InGaSe2 (Pm)

The starting structure is that of InSe (R3m), with 1/2 of the In replaced by Ga in one ordered arrangement.

PBE+D3(BJ): plane-wave DFT (our DFT code), gave the structure
HSE06@PBE: hybrid DFT (GPAW), at the PBE+D3(BJ) geometry
SevenNet-l3i5+D3(BJ): machine-learned potential, relaxed for itself

Computing times, on virtual CPUs of a shared Intel Xeon (Granite Rapids) server
Method | k-points | One run
PBE+D3(BJ) (our DFT code) | 3×6×2 | 3.2 min on 2 CPUs
r2SCAN+D3(BJ)-ATM (our DFT code) | 3×6×2 | 2.4 min on 1 CPU
HSE06@PBE (GPAW) | 2×4×1 | not given
SevenNet-l3i5+D3(BJ) | n/a | under 1 s on 1 CPU
One run is the wall time to compute the 16-atom cell from scratch, at fixed geometry with those k-points, plus any analysis of its bands, orbitals and charges, which differs between methods.

Property | Method and value
Band gap (eV) | PBE+D3(BJ) gives 0.47, HSE06@PBE gives 1.13
Formation energy (eV/atom) | PBE+D3(BJ) gives −0.506, SevenNet-l3i5+D3(BJ) gives −0.511
Volume per atom (Å³) | PBE+D3(BJ) gives 26.80, SevenNet-l3i5+D3(BJ) gives 27.01
Bulk modulus (GPa) | SevenNet-l3i5+D3(BJ) gives 29
Harmonic-mean electron mass (m_e) | PBE+D3(BJ) gives 0.086

In PBE+D3(BJ) the gap is direct; the valence edge is mainly Se p; the conduction edge is mainly Se p, Ga s and Se s.

At 0 K, SevenNet-l3i5+D3(BJ) finds no imaginary vibration in a supercell of 32 atoms.

The crystal is monoclinic (Pm). Its primitive cell in POSCAR format:
InGaSe2
1.0
8.4557 0 -0.0402
0 3.8915 0
-3.5416 0 13.0503
Ga Se In
4 8 4
Direct
0.0028 0 0.9991
0.0022 0.5 0.7537
0.6606 0 0.4424
0.6612 0.5 0.1968
0.1416 0 0.6985
0.5157 0 0.5776
0.1498 0.5 0.4409
0.5248 0.5 0.3376
0.1477 0 0.1827
0.5222 0 0.095
0.1392 0.5 0.94
0.5132 0.5 0.8351
0.6808 0 0.9482
0.6803 0.5 0.6941
0.9826 0 0.4987
0.9829 0.5 0.2443